WPd2 (Immm)

This crystal was modelled from WPt2 (Immm) by replacing Pt by Pd.

PBEsol: plane-wave DFT (our DFT code), gave the structure
HSE06: hybrid DFT (our DFT code), relaxed for itself
SevenNet-0: machine-learned potential, relaxed for itself
r2SCAN: meta-GGA DFT (VASP), relaxed for itself

Computing times, on virtual CPUs of a shared Intel Xeon server
Method | k-points | One run
PBEsol (our DFT code) | 14×14×14 | 76 s on 1 CPU
OFR2 (VASP) | 14×14×14 | not given
r2SCAN (VASP) | 14×14×14 | not given
HSE06 (our DFT code) | 11×11×11 | 55 s on 6 CPUs
RPA@PBEsol (VASP) | n/a | not given
SevenNet-0 | n/a | under 1 s on 1 CPU
One run is the wall time to compute the 3-atom cell from scratch, at fixed geometry with those k-points, plus any analysis of its bands, orbitals and charges, which differs between methods. The RPA's time for a cell covers about twenty starts of its program, on the primitive cell and several k-meshes, which count as one run.

HSE06 tends to make a metal's bands too wide and its moments too large, so a GGA is often nearer to measurement. The density of states is a broadened average over interpolated bands, and can be 20% or more from the value at the Fermi level itself.

Property | Method and value
Formation energy (eV/atom) | PBEsol gives −0.121, HSE06 gives −0.100, SevenNet-0 gives −0.085, r2SCAN gives −0.042
Volume per atom (Å³) | PBEsol gives 14.60, HSE06 gives 14.69, SevenNet-0 gives 15.21, r2SCAN gives 14.90
Bulk modulus (GPa) | PBEsol gives 271, HSE06 gives 268, SevenNet-0 gives 242, r2SCAN gives 262
Density of states at E_F (states/eV per atom) | PBEsol gives 0.57, HSE06 gives 0.41, r2SCAN gives 0.54
Shear modulus (GPa) | PBEsol gives 122, HSE06 gives 120, SevenNet-0 gives 58, r2SCAN gives 113
Debye temperature from elasticity (K) | PBEsol gives 388, HSE06 gives 385, SevenNet-0 gives 271, r2SCAN gives 375
Highest phonon at Γ (cm⁻¹) | PBEsol gives 228, HSE06 gives 228, SevenNet-0 gives 181, r2SCAN gives 223

It has no band gap in PBEsol, and the states at the Fermi level are mainly W d and Pd d. It has none in HSE06 either.

At 0 K, PBEsol finds no imaginary vibration at the zone centre, though SevenNet-0 finds it unstable, with imaginary vibration in a supercell of 48 atoms (down to 93i cm⁻¹). The RPA's numerical error is about 5 meV per atom in a crystal with a clear gap and 15 in one without (40 in a magnetic metal), or at times three times that, so it doesn't resolve smaller differences. In RPA@PBEsol (VASP), at the PBEsol geometry and so with some strain energy, this crystal's formation energy from the elements is −0.100 eV/atom.

The crystal is orthorhombic (Immm). Its primitive cell in extended XYZ format, in Å:
3
Lattice="-2.7411 0 0 0 3.9146 0 1.3706 -1.9573 -4.0811" pbc="T T T"
W 0 0 0
Pd -1.371 1.957 -1.347
Pd 0 0 -2.734